Relaxed structures: Ba2ZrTiO6

A uniaxial stress strained Ba2ZrTiO6 along [100]. Positive strain is tensile. The atoms and the rest of the lattice relaxed, so that the only stress is the imposed one.

Ba2ZrTiO6 (Amm2), relaxed in PBE (VASP):
{"group": "Amm2", "cell": {"a": 8.167, "b": 5.933, "c": 5.979}, "sites": [["Ba", "4c", 0.2425, 0, 0.0053], ["O", "4c", 0.2391, 0, 0.4817], ["O", "4d", 0, 0.2374, 0.7289], ["O", "4e", 0.5, 0.2496, 0.742], ["Ti", "2a", 0, 0, 0.5304], ["Zr", "2b", 0.5, 0, 0.4959]]}

Ba2ZrTiO6 (Amm2), -1% uniaxial strain along [100], relaxed in PBE (VASP):
{"group": "Amm2", "cell": {"a": 8.086, "b": 5.952, "c": 6.0}, "sites": [["Ba", "4c", 0.2427, 0, 0.0061], ["O", "4c", 0.239, 0, 0.4797], ["O", "4d", 0, 0.2365, 0.7293], ["O", "4e", 0.5, 0.2492, 0.7418], ["Ti", "2a", 0, 0, 0.5319], ["Zr", "2b", 0.5, 0, 0.4964]]}

Ba2ZrTiO6 (Amm2), -0.5% uniaxial strain along [100], relaxed in PBE (VASP):
{"group": "Amm2", "cell": {"a": 8.127, "b": 5.942, "c": 5.989}, "sites": [["Ba", "4c", 0.2426, 0, 0.0057], ["O", "4c", 0.2391, 0, 0.4807], ["O", "4d", 0, 0.2369, 0.7291], ["O", "4e", 0.5, 0.2494, 0.7419], ["Ti", "2a", 0, 0, 0.5311], ["Zr", "2b", 0.5, 0, 0.4962]]}

Ba2ZrTiO6 (Amm2), +0.5% uniaxial strain along [100], relaxed in PBE (VASP):
{"group": "Amm2", "cell": {"a": 8.208, "b": 5.924, "c": 5.968}, "sites": [["Ba", "4c", 0.2424, 0, 0.0049], ["O", "4c", 0.2392, 0, 0.4826], ["O", "4d", 0, 0.2378, 0.7287], ["O", "4e", 0.5, 0.2497, 0.7421], ["Ti", "2a", 0, 0, 0.5298], ["Zr", "2b", 0.5, 0, 0.4958]]}

Ba2ZrTiO6 (Amm2), +1% uniaxial strain along [100], relaxed in PBE (VASP):
{"group": "Amm2", "cell": {"a": 8.249, "b": 5.916, "c": 5.959}, "sites": [["Ba", "4c", 0.2423, 0, 0.0046], ["O", "4c", 0.2392, 0, 0.4835], ["O", "4d", 0, 0.2382, 0.7284], ["O", "4e", 0.5, 0.2499, 0.7422], ["Ti", "2a", 0, 0, 0.5291], ["Zr", "2b", 0.5, 0, 0.4957]]}

Ba2ZrTiO6 (Amm2), +1% uniaxial strain along [100], other dimensions held, relaxed in PBE (VASP):
{"group": "Amm2", "cell": {"a": 8.249, "b": 5.933, "c": 5.979}, "sites": [["Ba", "4c", 0.2424, 0, 0.0052], ["O", "4c", 0.2393, 0, 0.483], ["O", "4d", 0, 0.2376, 0.7279], ["O", "4e", 0.5, 0.2499, 0.742], ["Ti", "2a", 0, 0, 0.53], ["Zr", "2b", 0.5, 0, 0.4959]]}
